Relaxed structures: SrNiSnGe2

One point defect at a time was put into SrNiSnGe2: Sn-on-Ge antisite; Sr vacancy; Sn vacancy. The perfect cell has 25 atoms. Its lattice was held, and the atoms relaxed.

A neutral Sn-on-Ge antisite in SrNiSnGe2 (I4mm), 25-atom cell, relaxed in r2SCAN:
25
Lattice="-6.7847 -2.2616 5.1103 2.2616 -6.7847 5.1103 6.7847 2.2616 5.1103" pbc="T T T"
Ge -0.014 -2.281 2.645
Ge 2.262 0 2.642
Ni -0.01 -0.031 3.483
Sr 2.261 -2.274 5.096
Sr 2.235 -6.775 5.182
Sr -2.235 -2.272 5.182
Sn 0 -4.523 6.037
Sn 4.562 -0.009 5.99
Ge 2.256 -4.575 7.745
Ge -2.256 -4.471 7.745
Ge -0.011 -6.778 7.755
Ge 0.011 -2.268 7.755
Ge 4.524 -2.262 7.764
Sn 2.262 0 7.799
Ni 6.785 -2.262 8.62
Ni -2.251 -2.231 8.593
Ni -2.261 -6.655 8.658
Ni 2.261 -2.392 8.658
Sr 0 -4.523 10.227
Sr 4.524 -4.51 10.206
Sn 2.223 -6.776 11.1
Sn -2.255 -6.778 11.167
Sn 2.255 -2.269 11.167
Ge 0.014 -6.765 12.865
Ge 2.26 -4.522 12.874

A neutral Sn-on-Ge antisite in SrNiSnGe2 (I4mm), 25-atom cell, relaxed in PBEsol:
25
Lattice="-6.7235 -2.2412 5.0836 2.2412 -6.7235 5.0836 6.7235 2.2412 5.0836" pbc="T T T"
Ge -0.014 -2.261 2.636
Ge 2.241 0 2.636
Ni -0.008 -0.033 3.465
Sr 2.242 -2.252 5.08
Sr 2.214 -6.713 5.159
Sr -2.214 -2.251 5.159
Sn 4.521 -0.009 5.947
Sn 0 -4.482 5.987
Ge -0.009 -6.714 7.72
Ge 2.236 -4.538 7.706
Ge -2.236 -4.426 7.706
Ge 0.009 -2.25 7.72
Ge 4.484 -2.248 7.729
Sn 2.241 0 7.766
Ni -2.234 -2.208 8.548
Ni -2.241 -6.591 8.608
Ni 2.241 -2.374 8.608
Ni 6.723 -2.241 8.573
Sr 0 -4.482 10.182
Sr 4.482 -4.471 10.164
Sn 2.203 -6.715 11.03
Sn -2.234 -6.722 11.09
Sn 2.234 -2.243 11.09
Ge 0.014 -6.704 12.804
Ge 2.24 -4.475 12.813

A neutral Sr vacancy in SrNiSnGe2 (I4mm), 25-atom cell, relaxed in r2SCAN:
{"group": "I4", "cell": {"a": 10.114, "c": 10.221}, "sites": [["Ge", "4b", 0, 0.5, 0.0519], ["Ge", "8c", 0.0984, 0.8009, 0.0599], ["Ge", "8c", 0.1006, 0.8019, 0.5666], ["Ni", "2a", 0, 0, 0.1496], ["Ni", "8c", 0.099, 0.3035, 0.6406], ["Sn", "2a", 0, 0, 0.3972], ["Sn", "8c", 0.0964, 0.2813, 0.8847], ["Sr", "8c", 0.0932, 0.3016, 0.3027]]}

A neutral Sr vacancy in SrNiSnGe2 (I4mm), 25-atom cell, relaxed in PBEsol:
{"group": "I4", "cell": {"a": 10.023, "c": 10.167}, "sites": [["Ge", "4b", 0, 0.5, 0.0509], ["Ge", "8c", 0.0983, 0.8013, 0.0615], ["Ge", "8c", 0.1015, 0.8003, 0.5667], ["Ni", "2a", 0, 0, 0.1512], ["Ni", "8c", 0.0991, 0.3042, 0.6401], ["Sn", "2a", 0, 0, 0.3971], ["Sn", "8c", 0.0965, 0.2804, 0.8829], ["Sr", "8c", 0.0927, 0.3018, 0.3034]]}

A neutral Sn vacancy in SrNiSnGe2 (I4mm), 25-atom cell, relaxed in r2SCAN:
{"group": "I4", "cell": {"a": 10.114, "c": 10.221}, "sites": [["Ge", "4b", 0, 0.5, 0.1653], ["Ge", "8c", 0.0987, 0.8058, 0.1545], ["Ge", "8c", 0.1053, 0.7971, 0.6603], ["Ni", "2a", 0, 0, 0.7216], ["Ni", "8c", 0.0963, 0.2964, 0.2452], ["Sn", "8c", 0.0984, 0.3028, 0.4937], ["Sr", "2a", 0, 0, 0.3981], ["Sr", "8c", 0.0991, 0.2907, 0.9039]]}

A neutral Sn vacancy in SrNiSnGe2 (I4mm), 25-atom cell, relaxed in PBEsol:
{"group": "I4", "cell": {"a": 10.023, "c": 10.167}, "sites": [["Ge", "4b", 0, 0.5, 0.1666], ["Ge", "8c", 0.097, 0.8084, 0.1534], ["Ge", "8c", 0.1047, 0.7977, 0.661], ["Ni", "2a", 0, 0, 0.7264], ["Ni", "8c", 0.0967, 0.2963, 0.2451], ["Sn", "8c", 0.0983, 0.3034, 0.4922], ["Sr", "2a", 0, 0, 0.4003], ["Sr", "8c", 0.0997, 0.2907, 0.9035]]}
